Relaxed structures: TiSi2O6

One point defect at a time was put into TiSi2O6: O vacancy (site 3 of 3); Si vacancy; Si-on-Ti antisite. The perfect cell has 36 atoms. Its lattice was held, and the atoms relaxed.

A neutral O vacancy (site 3 of 3) in TiSi2O6 (C2), 36-atom cell, relaxed in PBE:
35
Lattice="-5.0527 -0.1184 5.7646 5.0527 -0.1184 5.7646 0 9.473 0.0004" pbc="T T T"
O 0.83 5.69 1.19
Si -1.248 2.328 1.989
Si 1.294 7.036 1.985
O -2.202 6.739 2.582
O 0.167 2.185 2.767
O -2.416 2.607 3.084
O 2.652 2.896 3.123
O 0.303 7.362 3.236
Si -1.167 6.974 3.822
Si 1.234 2.606 3.974
O 3.512 8.453 4.538
O -0.995 5.544 4.632
O -3.63 0.961 4.787
O 1.508 1.192 4.84
O 3.93 5.815 4.76
O -1.65 8.175 4.81
Ti 2.48 -0.067 5.708
Ti 0.015 4.478 5.674
Ti 4.865 4.632 5.784
Ti -2.689 9.294 5.822
O -0.999 3.358 6.646
O 1.489 8.174 6.636
O 3.817 3.483 6.715
O 1.049 5.529 6.724
O -3.797 8.194 6.73
O 3.505 0.84 6.907
O -1.805 0.858 7.021
Si 1.41 6.872 7.619
Si -1.324 2.215 7.797
O -2.249 6.682 8.309
O 0.078 1.852 8.535
O 0.3 7.125 8.782
Si -1.16 6.97 9.492
Si 1.246 2.169 9.613
O 0.872 3.481 10.508

A neutral Si vacancy in TiSi2O6 (C2), 36-atom cell, spin-polarized, relaxed in PBE:
35
Lattice="-5.0527 -0.1184 5.7646 5.0527 -0.1184 5.7646 0 9.473 0.0004" pbc="T T T"
O 0.98 5.523 1.263
Si 1.322 6.912 2.049
O 0.695 2.214 2.318
O -2.145 2.186 3.1
O 0.206 7.238 3.187
Si 1.44 2.468 3.78
Si -1.29 7.026 3.781
O 0.941 3.804 4.564
O -3.758 0.865 4.727
O -1.309 5.694 4.735
O -1.663 8.328 4.692
O 1.414 1.203 4.812
O 4.107 5.805 4.872
O 3.415 8.42 4.86
Ti -0.179 4.665 5.71
Ti -2.739 9.263 5.798
Ti 2.339 0.035 5.886
O 3.681 3.56 6.434
O -1.105 3.407 6.622
O -3.681 8.044 6.753
O 1.257 8.363 6.78
O -1.734 0.824 6.9
O 0.717 5.75 6.863
O 3.273 0.965 7.157
Si -1.166 2.147 7.654
Si 1.219 7.034 7.735
O 0.32 1.821 8.232
O 2.711 6.726 8.315
O -2.288 6.662 8.563
O -2.101 2.569 8.938
O 0.229 7.357 8.988
Si 1.34 2.035 9.482
Si -1.194 7.026 9.712
O 0.999 3.389 10.322
Ti -0.006 4.403 11.513

A neutral Si-on-Ti antisite in TiSi2O6 (C2), 36-atom cell, relaxed in PBE:
36
Lattice="-5.0527 -0.1184 5.7646 5.0527 -0.1184 5.7646 0 9.473 0.0004" pbc="T T T"
Si -1.231 2.462 1.876
Si 1.359 6.9 1.908
O 0.191 2.063 2.569
O 0.241 7.24 3.041
O -2.309 2.826 3.058
O 2.732 2.559 3.157
Si 1.257 2.282 3.779
Si -1.203 7.048 3.759
O -1.539 8.403 4.612
O 1.31 0.925 4.695
O 0.85 3.575 4.688
O -3.493 1.132 4.807
O -4.148 3.729 4.774
O -1.168 5.755 4.762
O 3.323 8.184 4.766
O 4.047 5.598 4.866
Ti -2.562 -0.118 5.765
Ti 2.341 -0.118 5.765
Ti -0.17 4.618 5.765
Si 5.004 4.618 5.765
O 4.047 3.638 6.664
O -3.493 8.104 6.722
O 3.323 1.052 6.764
O -1.168 3.481 6.768
O -4.148 5.507 6.756
O 0.85 5.661 6.841
O 1.31 8.311 6.834
O -1.539 0.833 6.917
Si -1.203 2.189 7.77
Si 1.257 6.954 7.751
O 2.732 6.677 8.372
O 0.241 1.997 8.488
O -2.309 6.411 8.471
O 0.191 7.173 8.961
Si 1.359 2.336 9.622
Si -1.231 6.775 9.654
